Crystal record: Ga2AlAs2Sb (Pmn21)

The starting structure is that of GaAs (F-43m), with 1/3 of the Ga replaced by Al and 1/3 of the As replaced by Sb in one ordered arrangement.

Method
We optimised the atoms and lattice with plane-wave PBEsol in GPAW, keeping the symmetry. We then ran the hybrid HSE06@PBE (GPAW) on the result. For comparison we relaxed it with the machine-learned potential PET-OMAD-S.

Computing times, on virtual CPUs of a shared server
Method | k-points | One run
PBEsol (GPAW) | 6×2×4 | 4.8 min on 2 CPUs
HSE06@PBE (GPAW) | 3×1×2 | 46 s on 2 CPUs
PET-OMAD-S | n/a | under 1 s on 1 CPU
One run is the wall time to compute the 12-atom cell from scratch, at fixed geometry with those k-points, plus any analysis of its bands, orbitals and charges, which differs between methods.

Structure
The crystal is orthorhombic (Pmn21). Its primitive cell in extended XYZ format, in Å:
12
Lattice="-4.1293 0 0 0 12.3882 0 0 0 -5.8136" pbc="T T T"
Al -2.065 7.116 -2.984
Al 0 5.272 -0.077
Ga 0 9.3 -5.686
Ga -2.065 3.088 -2.779
Ga 0 0.93 -0.054
Ga -2.065 11.459 -2.961
As 0 7.205 -4.361
As -2.065 5.183 -1.454
As -2.065 1.014 -1.443
As 0 11.375 -4.349
Sb -2.065 9.29 -1.46
Sb 0 3.098 -4.367

Properties
Property | Method and value
Band gap (eV) | PBEsol gives 0.53, HSE06@PBE gives 1.30
Formation energy (eV/atom) | PBEsol gives −0.260, PET-OMAD-S gives −0.264
Volume per atom (Å³) | PBEsol gives 24.78, PET-OMAD-S gives 24.60
Bulk modulus (GPa) | PET-OMAD-S gives 59

In PBEsol the gap is direct; the valence edge is mainly Sb p and As p; the conduction edge is mainly Ga s and As s.

Stability
At 0 K, PBEsol in the program VASP finds no imaginary vibration at the zone centre.